Relaxed structures: Co5Pd

Biaxial strain was applied to Co5Pd in the (001) plane. Positive strain is tensile. Indices refer to the conventional cell of the ordered crystal (Amm2). On the hexagonal axes of the simpler crystal in which Co and Pd aren't told apart, (001) is of the type {10-10}. The atoms and the rest of the lattice relaxed, so that the only stress is the imposed one.

Co5Pd (Amm2), -1.5% biaxial strain in the (001) plane, spin-polarized, relaxed in PBEsol (VASP):
{"group": "Amm2", "cell": {"a": 7.993, "b": 2.502, "c": 13.158}, "sites": [["Co", "2a", 0, 0, 0.1061], ["Co", "2a", 0, 0, 0.449], ["Co", "2b", 0.5, 0, 0.1155], ["Co", "2b", 0.5, 0, 0.774], ["Co", "4c", 0.2434, 0, 0.8898], ["Co", "4c", 0.2464, 0, 0.5582], ["Co", "4c", 0.2594, 0, 0.2201], ["Pd", "2a", 0, 0, 0.7745], ["Pd", "2b", 0.5, 0, 0.4447]]}

Co5Pd (Amm2), +1.5% biaxial strain in the (001) plane, spin-polarized, relaxed in PBEsol (VASP):
{"group": "Amm2", "cell": {"a": 8.237, "b": 2.579, "c": 12.844}, "sites": [["Co", "2a", 0, 0, 0.1031], ["Co", "2a", 0, 0, 0.4469], ["Co", "2b", 0.5, 0, 0.1145], ["Co", "2b", 0.5, 0, 0.7716], ["Co", "4c", 0.243, 0, 0.8919], ["Co", "4c", 0.2463, 0, 0.5596], ["Co", "4c", 0.2598, 0, 0.2227], ["Pd", "2a", 0, 0, 0.7726], ["Pd", "2b", 0.5, 0, 0.4429]]}

Co5Pd (Amm2), +3% biaxial strain in the (001) plane, spin-polarized, relaxed in PBEsol (VASP):
{"group": "Amm2", "cell": {"a": 8.358, "b": 2.617, "c": 12.702}, "sites": [["Co", "2a", 0, 0, 0.1015], ["Co", "2a", 0, 0, 0.4458], ["Co", "2b", 0.5, 0, 0.1141], ["Co", "2b", 0.5, 0, 0.7706], ["Co", "4c", 0.2427, 0, 0.8929], ["Co", "4c", 0.2461, 0, 0.5604], ["Co", "4c", 0.2603, 0, 0.224], ["Pd", "2a", 0, 0, 0.7715], ["Pd", "2b", 0.5, 0, 0.4421]]}

Co5Pd (Amm2), +3% biaxial strain in the (001) plane, other dimensions held, spin-polarized, relaxed in PBEsol (VASP):
{"group": "Amm2", "cell": {"a": 8.358, "b": 2.617, "c": 12.994}, "sites": [["Co", "2a", 0, 0, 0.1027], ["Co", "2a", 0, 0, 0.4468], ["Co", "2b", 0.5, 0, 0.1147], ["Co", "2b", 0.5, 0, 0.7713], ["Co", "4c", 0.2428, 0, 0.8921], ["Co", "4c", 0.246, 0, 0.5597], ["Co", "4c", 0.2601, 0, 0.2228], ["Pd", "2a", 0, 0, 0.7724], ["Pd", "2b", 0.5, 0, 0.4428]]}
